Computed properties of KAsGeO (R3m)

This crystal was derived from NaNCO (R3m) by replacing Na by K, then replacing N by As, then replacing C by Ge.

VASP relaxed the cell in r2SCAN, with PBE PAW potentials (O, K_sv, Ge_d, As), a 520 eV cutoff, Gaussian smearing of 0.02 eV. That geometry also served for the hybrid HSE06@PBE (GPAW). A copy was also relaxed with PBEsol (VASP) and the machine-learned potential MACE-MPA-0.

Computing times, on virtual CPUs of a shared Intel Xeon server
Method | k-points | One run
r2SCAN (VASP) | 8×8×8 | not given
r2SCAN (GPAW) | 8×8×8 | 6 min on 8 CPUs
PBEsol (VASP) | 8×8×8 | not given
LAK (VASP) | 8×8×8 | not given
HSE06@PBE (GPAW) | 5×5×5 | 5 min on 4 CPUs
MACE-MPA-0 | n/a | under 1 s on 1 CPU
One run is the wall time to compute the 4-atom cell from scratch, at fixed geometry with those k-points, plus any analysis of its bands, orbitals and charges, which differs between methods.

The cell's proportions changed by 33% as it relaxed. A machine-learned potential finds that this structure, once disturbed, distorts and gains at least 541 meV per atom.

data_KAsGeO
_symmetry_space_group_name_H-M 'R3m'
_symmetry_Int_Tables_number 160
_cell_length_a 4.735
_cell_length_b 4.735
_cell_length_c 20.142
_cell_angle_alpha 90
_cell_angle_beta 90
_cell_angle_gamma 120
loop_
_atom_site_label
_atom_site_fract_x
_atom_site_fract_y
_atom_site_fract_z
Ge1 0 0 0.9839
As1 0 0 0.0887
O1 0 0 0.9003
K1 0 0 0.5171

Property | r2SCAN | HSE06@PBE | PBEsol | MACE-MPA-0
Band gap (eV) | 0.92 | 1.35 | 0.54 | n/a
Formation energy (eV/atom) | −0.456 | n/a | −0.342 | −0.472
Volume per atom (Å³) | 32.59 | n/a | 32.16 | 35.65
Bulk modulus (GPa) | n/a | n/a | n/a | 12
Harmonic-mean electron mass (m_e) | 0.415 | n/a | 0.365 | n/a
Harmonic-mean hole mass (m_e) | 1.01 | n/a | 0.94 | n/a

In r2SCAN the gap is indirect; the valence edge is mainly As p.

At 0 K, MACE-MPA-0 finds a vibration that is very soft or unstable.